Relaxed structures: Ta2SSe3

Biaxial strain was applied to Ta2SSe3 in the (0001) plane. Positive strain is tensile. The atoms and the rest of the lattice relaxed, so that the only stress is the imposed one.

Ta2SSe3 (R3m), -3% biaxial strain in the (0001) plane, relaxed in PBE+D3(BJ) (VASP):
{"group": "R3m", "cell": {"a": 6.588, "c": 18.797}, "sites": [["S", "3a", 0, 0, 0.2467], ["S", "3a", 0, 0, 0.4143], ["Se", "9b", 0.0014, 0.5007, 0.2383], ["Se", "9b", 0.1671, 0.3341, 0.7554], ["Ta", "3a", 0, 0, 0.9961], ["Ta", "9b", 0.0052, 0.5026, 0.9971]]}

Ta2SSe3 (R3m), -1.5% biaxial strain in the (0001) plane, relaxed in PBE+D3(BJ) (VASP):
{"group": "R3m", "cell": {"a": 6.69, "c": 18.705}, "sites": [["S", "3a", 0, 0, 0.5854], ["S", "3a", 0, 0, 0.7537], ["Se", "9b", 0.0003, 0.5002, 0.5788], ["Se", "9b", 0.1675, 0.335, 0.0941], ["Ta", "3a", 0, 0, 0.0038], ["Ta", "9b", 0.1708, 0.3417, 0.3363]]}

Ta2SSe3 (R3m), +1.5% biaxial strain in the (0001) plane, relaxed in PBE+D3(BJ) (VASP):
{"group": "R3m", "cell": {"a": 6.894, "c": 18.488}, "sites": [["S", "3a", 0, 0, 0.5846], ["S", "3a", 0, 0, 0.7546], ["Se", "9b", 0.1672, 0.3343, 0.9136], ["Se", "9b", 0.1678, 0.3356, 0.0925], ["Ta", "3a", 0, 0, 0.0036], ["Ta", "9b", 0.1744, 0.3487, 0.3364]]}

Ta2SSe3 (R3m), +3% biaxial strain in the (0001) plane, relaxed in PBE+D3(BJ) (VASP):
{"group": "R3m", "cell": {"a": 6.996, "c": 18.338}, "sites": [["S", "3a", 0, 0, 0.7447], ["S", "3a", 0, 0, 0.916], ["Se", "9b", 0.0018, 0.5009, 0.9192], ["Se", "9b", 0.0026, 0.5013, 0.7414], ["Ta", "3a", 0, 0, 0.4966], ["Ta", "9b", 0.0188, 0.5094, 0.4968]]}

Ta2SSe3 (R3m), +3% biaxial strain in the (0001) plane, other dimensions held, relaxed in PBE+D3(BJ) (VASP):
{"group": "R3m", "cell": {"a": 6.996, "c": 18.608}, "sites": [["S", "3a", 0, 0, 0.746], ["S", "3a", 0, 0, 0.9147], ["Se", "9b", 0.0017, 0.5008, 0.9182], ["Se", "9b", 0.0025, 0.5013, 0.7424], ["Ta", "3a", 0, 0, 0.4965], ["Ta", "9b", 0.0182, 0.5091, 0.4968]]}
